Relaxed structures: Ta4FeRh

Films of Ta4FeRh with (101) faces were cut to different thicknesses. Each has the bulk's composition, and bare surfaces. The in-plane lattice was held at the bulk's, and all atoms relaxed.

Ta4FeRh (P4/mcc), relaxed in PBEsol:
{"group": "P4/mcc", "cell": {"a": 6.122, "c": 5.11}, "sites": [["Fe", "2a", 0, 0, 0.25], ["Rh", "2c", 0.5, 0.5, 0.25], ["Ta", "8m", 0.1512, 0.3301, 0]]}

The (101) surface of Ta4FeRh (P4/mcc), 3.9 Å film, relaxed in r2SCAN:
12
Lattice="6.1415 0 0 0 8.0224 0 0 0 15.7382" pbc="T T F"
Rh 3.13 1.616 6.451
Ta 5.252 3.406 6.725
Fe 0.171 5.691 6.946
Ta 2.208 7.325 7.02
Ta 2.08 4.004 7.353
Ta 5.275 7.914 7.402
Ta 0.867 1.532 8.336
Ta 4.061 5.442 8.385
Ta 3.933 2.12 8.718
Fe 5.971 3.754 8.792
Ta 0.889 6.04 9.013
Rh 3.011 7.83 9.287

The (101) surface of Ta4FeRh (P4/mcc), 3.9 Å film, relaxed in PBEsol:
12
Lattice="6.1215 0 0 0 7.9743 0 0 0 15.7382" pbc="T T F"
Rh 3.115 1.604 6.466
Ta 5.219 3.377 6.732
Fe 0.153 5.657 6.947
Ta 2.189 7.275 7.003
Ta 2.076 3.972 7.35
Ta 5.241 7.871 7.401
Ta 0.88 1.518 8.337
Ta 4.045 5.418 8.388
Ta 3.933 2.114 8.735
Fe 5.969 3.732 8.791
Ta 0.902 6.012 9.006
Rh 3.006 7.785 9.272

The (101) surface of Ta4FeRh (P4/mcc), 5.9 Å film, relaxed in r2SCAN:
18
Lattice="6.1415 0 0 0 8.0224 0 0 0 17.7004" pbc="T T F"
Rh 3.133 1.556 6.724
Ta 5.215 3.353 6.743
Ta 1.826 7.159 6.7
Fe 0.102 5.552 6.919
Ta 2.096 4.018 7.362
Ta 5.21 7.9 7.363
Ta 0.947 1.499 8.489
Ta 4.072 5.422 8.589
Fe 6.131 3.898 8.85
Rh 3.072 7.909 8.85
Ta 4.072 2.374 9.112
Ta 0.947 6.297 9.212
Ta 2.096 3.778 10.339
Ta 5.21 7.918 10.337
Fe 0.102 2.244 10.782
Ta 1.826 0.637 11
Ta 5.215 4.443 10.958
Rh 3.133 6.24 10.976

The (101) surface of Ta4FeRh (P4/mcc), 5.9 Å film, relaxed in PBEsol:
18
Lattice="6.1215 0 0 0 7.9743 0 0 0 17.7004" pbc="T T F"
Rh 3.127 1.52 6.74
Ta 1.838 7.1 6.721
Ta 5.172 3.311 6.762
Fe 0.102 5.494 6.924
Ta 2.09 3.977 7.379
Ta 5.202 7.835 7.365
Ta 0.936 1.478 8.478
Ta 4.051 5.387 8.573
Fe 0 3.875 8.85
Rh 3.068 7.862 8.85
Ta 4.051 2.362 9.128
Ta 0.936 6.272 9.223
Ta 2.09 3.772 10.321
Ta 5.202 7.889 10.335
Fe 0.102 2.255 10.776
Ta 5.172 4.439 10.938
Ta 1.838 0.649 10.98
Rh 3.127 6.229 10.961

The (101) surface of Ta4FeRh (P4/mcc), 7.8 Å film, relaxed in r2SCAN:
24
Lattice="6.1415 0 0 0 8.0224 0 0 0 19.6626" pbc="T T F"
Rh 3.09 1.593 6.734
Ta 5.099 3.364 6.748
Ta 1.774 7.205 6.663
Fe 0.076 5.575 6.9
Ta 2.009 4 7.369
Ta 5.191 7.894 7.371
Ta 0.945 1.474 8.527
Ta 4.074 5.368 8.56
Fe 6.136 3.774 8.769
Rh 3.06 7.845 8.761
Ta 4.063 2.308 9.206
Ta 0.897 6.226 9.178
Ta 2.079 3.838 10.457
Ta 5.244 7.943 10.485
Fe 0.006 2.372 10.894
Rh 3.081 6.324 10.901
Ta 2.068 0.779 11.103
Ta 5.197 4.672 11.136
Ta 4.133 2.146 12.293
Ta 0.951 6.275 12.292
Fe 6.065 0.571 12.762
Ta 1.042 2.782 12.915
Rh 3.052 4.554 12.928
Ta 4.368 6.964 13

The (101) surface of Ta4FeRh (P4/mcc), 7.8 Å film, relaxed in PBEsol:
24
Lattice="6.1215 0 0 0 7.9743 0 0 0 19.6626" pbc="T T F"
Rh 3.072 1.54 6.745
Ta 1.801 7.121 6.688
Ta 5.1 3.291 6.786
Fe 0.089 5.511 6.906
Ta 2.024 3.95 7.404
Ta 5.183 7.839 7.361
Ta 0.938 1.444 8.536
Ta 4.078 5.341 8.555
Fe 0.007 3.763 8.794
Rh 3.058 7.807 8.782
Ta 4.044 2.297 9.212
Ta 0.9 6.193 9.193
Ta 2.078 3.813 10.45
Ta 5.221 7.891 10.47
Fe 6.115 2.346 10.869
Rh 3.064 6.276 10.881
Ta 2.044 0.769 11.108
Ta 5.184 4.665 11.126
Ta 4.098 2.159 12.259
Ta 0.939 6.245 12.301
Fe 6.033 0.599 12.757
Ta 1.022 2.819 12.877
Rh 3.049 4.569 12.918
Ta 4.321 6.963 12.974
